Relaxed structures: Mo3Ge

In Mo3Ge, one Mo atom in 24 was replaced by Na or Co. All runs used one cell of 32 atoms, in which the atoms and the lattice relaxed.

Na substituting for Mo in Mo3Ge (Pm-3n), 1 in 24, relaxed in r2SCAN:
{"group": "I-4m2", "cell": {"a": 9.883, "c": 9.89}, "sites": [["Ge", "8i", 0, 0.247, 0.1229], ["Ge", "8i", 0, 0.249, 0.6232], ["Mo", "2b", 0, 0, 0.5], ["Mo", "2c", 0, 0.5, 0.25], ["Mo", "2d", 0, 0.5, 0.75], ["Mo", "4e", 0, 0, 0.2535], ["Mo", "4f", 0, 0.5, 0.5007], ["Mo", "16j", 0.1251, 0.2503, 0.3742], ["Mo", "16j", 0.1256, 0.2521, 0.8726], ["Na", "2a", 0, 0, 0]]}

Na substituting for Mo in Mo3Ge (Pm-3n), 1 in 24, relaxed in PBEsol:
{"group": "I-4m2", "cell": {"a": 9.829, "c": 9.837}, "sites": [["Ge", "8i", 0, 0.247, 0.1231], ["Ge", "8i", 0, 0.249, 0.6233], ["Mo", "2b", 0, 0, 0.5], ["Mo", "2c", 0, 0.5, 0.25], ["Mo", "2d", 0, 0.5, 0.75], ["Mo", "4e", 0, 0, 0.2535], ["Mo", "4f", 0, 0.5, 0.5007], ["Mo", "16j", 0.125, 0.2502, 0.3742], ["Mo", "16j", 0.1255, 0.2521, 0.8727], ["Na", "2a", 0, 0, 0]]}

Co substituting for Mo in Mo3Ge (Pm-3n), 1 in 24, spin-polarized, relaxed in r2SCAN:
{"group": "I-4m2", "cell": {"a": 9.852, "c": 9.837}, "sites": [["Co", "2a", 0, 0, 0], ["Ge", "8i", 0, 0.2447, 0.1218], ["Ge", "8i", 0, 0.2493, 0.624], ["Mo", "2b", 0, 0, 0.5], ["Mo", "2c", 0, 0.5, 0.25], ["Mo", "2d", 0, 0.5, 0.75], ["Mo", "4e", 0, 0, 0.2491], ["Mo", "4f", 0, 0.5, 0.0004], ["Mo", "16j", 0.1245, 0.2505, 0.3738], ["Mo", "16j", 0.1251, 0.2497, 0.8743]]}

Co substituting for Mo in Mo3Ge (Pm-3n), 1 in 24, spin-polarized, relaxed in PBEsol:
{"group": "I-4m2", "cell": {"a": 9.796, "c": 9.775}, "sites": [["Co", "2a", 0, 0, 0], ["Ge", "8i", 0, 0.2449, 0.1215], ["Ge", "8i", 0, 0.2494, 0.624], ["Mo", "2b", 0, 0, 0.5], ["Mo", "2c", 0, 0.5, 0.25], ["Mo", "2d", 0, 0.5, 0.75], ["Mo", "4e", 0, 0, 0.2483], ["Mo", "4f", 0, 0.5, 0.0007], ["Mo", "16j", 0.1245, 0.2503, 0.3737], ["Mo", "16j", 0.125, 0.2499, 0.8744]]}
